Crystal record: PuOs2Sn2 (I4/mmm)

PuOs2Sn2 was modelled from PuOs2Si2 (I4/mmm) by replacing Si by Sn.

The geometry is from PBEsol (our DFT code, 420 eV cutoff) under symmetry constraints. Values from the hybrid HSE06 (our DFT code) follow a separate relaxation.

Computing times, on virtual CPUs of a shared AMD EPYC server
Method | k-points | One run
PBEsol (our DFT code) | 9×9×9 | 1.9 min on 1 CPU
mBEEF (VASP) | 9×9×9 | not given
r2SCAN (VASP) | 9×9×9 | not given
HSE06 (our DFT code) | 7×7×7 | 86 s on 16 CPUs
One run is the wall time to compute the 5-atom cell from scratch, at fixed geometry with those k-points, plus any analysis of its bands, orbitals and charges, which differs between methods.

A machine-learned potential finds that this structure, once disturbed, distorts and gains at least 86 meV per atom. In compounds of U, Np and Pu the orbital moment opposes the spin and is usually the larger, so a spin moment doesn't compare with a measured moment. Several 5f metals to which DFT gives moments, such as δ-Pu and UAl2, really have no magnetic order. Spin-orbit coupling is strong in a 5f shell, and a method leaves it out unless its name or settings say otherwise. Spin-orbit coupling splits 5f bands by about 1 eV, so the gaps, masses and densities of states of a method without it are rough. Energies that count from Pu use its fcc form with parallel spins, and not the stable α phase. PBEsol: Without a Hubbard U, the 5f levels lie too near the Fermi level, and PBEsol's volumes for magnetic 5f compounds are typically 4 to 5% below the measured ones. HSE06: A partly filled 5f shell can settle in one of several states, which need not be the lowest, nor the same in every cell. HSE06 tends to make a metal's bands too wide and its moments too large, so a GGA is often nearer to measurement. The density of states is a broadened average over interpolated bands, and can be 20% or more from the value at the Fermi level itself. Bulk PuOs2Sn2 was computed with parallel spins. At its relaxed geometry under PBEsol, the lower of two antiparallel starts ends about 65 meV per magnetic atom higher, and no other order was tried.

The crystal is tetragonal, I4/mmm (No. 139), with a = 4.338 Å, c = 11.087 Å. Its sites are Sn 4e (0, 0, 0.3768); Os 4d (0, 1/2, 1/4); Pu 2a (0, 0, 0).

Property | PBEsol | HSE06
Formation energy (eV/atom) | 0.211 | n/a
Spin moment per atom (μB) | 1.05 | 1.08
Volume per atom (Å³) | 20.86 | 21.63
Density of states at E_F (states/eV per atom) | 2.18 | 0.43

It has no band gap in PBEsol, and the states at the Fermi level are mainly Pu f and Os d. It has none in HSE06 either. r2SCAN in the program VASP disagrees on the formation energy, giving 0.082 eV/atom.

At 0 K, PBEsol finds it unstable, with imaginary vibration at the zone centre (down to 57i cm⁻¹). In PBEsol it is unstable against its elements.